Relaxed structures: CdSnP2

The Cd and Sn atoms of CdSnP2 were arranged in different patterns on the sites that they share. All patterns used one cell of 16 atoms with 8 of these sites, and the atoms and the lattice relaxed.

CdSnP2 (I-42d), relaxed in r2SCAN (VASP):
{"group": "I-42d", "cell": {"a": 5.933, "c": 11.595}, "sites": [["Cd", "4a", 0, 0, 0], ["P", "8d", 0.2418, 0.75, 0.625], ["Sn", "4b", 0, 0, 0.5]]}

CdSnP2 (Pmn21), relaxed in r2SCAN (VASP):
{"group": "Pmn2_1", "cell": {"a": 4.182, "b": 8.364, "c": 5.896}, "sites": [["Cd", "2a", 0, 0.1197, 0.4823], ["P", "2a", 0, 0.3739, 0.7576], ["P", "2a", 0, 0.8746, 0.7416], ["Sn", "2a", 0, 0.6285, 0.5185]]}
